Relaxed structures: KBaTi2O6

Biaxial strain was applied to KBaTi2O6 in the (001) plane. Positive strain is tensile. The atoms and the rest of the lattice relaxed, so that the only stress is the imposed one.

KBaTi2O6 (P4/mmm), +0.8% biaxial strain in the (001) plane, relaxed in LDA (VASP):
{"group": "P4/mmm", "cell": {"a": 3.943, "c": 7.826}, "sites": [["Ba", "1c", 0.5, 0.5, 0], ["K", "1d", 0.5, 0.5, 0.5], ["O", "1a", 0, 0, 0], ["O", "1b", 0, 0, 0.5], ["O", "4i", 0, 0.5, 0.249], ["Ti", "2g", 0, 0, 0.2583]]}

KBaTi2O6 (P4/mmm), +1.6% biaxial strain in the (001) plane, relaxed in LDA (VASP):
{"group": "P4/mmm", "cell": {"a": 3.974, "c": 7.786}, "sites": [["Ba", "1c", 0.5, 0.5, 0], ["K", "1d", 0.5, 0.5, 0.5], ["O", "1a", 0, 0, 0], ["O", "1b", 0, 0, 0.5], ["O", "4i", 0, 0.5, 0.2486], ["Ti", "2g", 0, 0, 0.2575]]}

KBaTi2O6 (P4/mmm), +2.4% biaxial strain in the (001) plane, relaxed in LDA (VASP):
{"group": "P4/mmm", "cell": {"a": 4.005, "c": 7.75}, "sites": [["Ba", "1c", 0.5, 0.5, 0], ["K", "1d", 0.5, 0.5, 0.5], ["O", "1a", 0, 0, 0], ["O", "1b", 0, 0, 0.5], ["O", "4i", 0, 0.5, 0.2482], ["Ti", "2g", 0, 0, 0.2568]]}

KBaTi2O6 (P4/mmm), +2.4% biaxial strain in the (001) plane, other dimensions held, relaxed in LDA (VASP):
{"group": "P4/mmm", "cell": {"a": 4.005, "c": 7.869}, "sites": [["Ba", "1c", 0.5, 0.5, 0], ["K", "1d", 0.5, 0.5, 0.5], ["O", "1a", 0, 0, 0], ["O", "1b", 0, 0, 0.5], ["O", "4i", 0, 0.5, 0.2482], ["Ti", "2g", 0, 0, 0.2578]]}
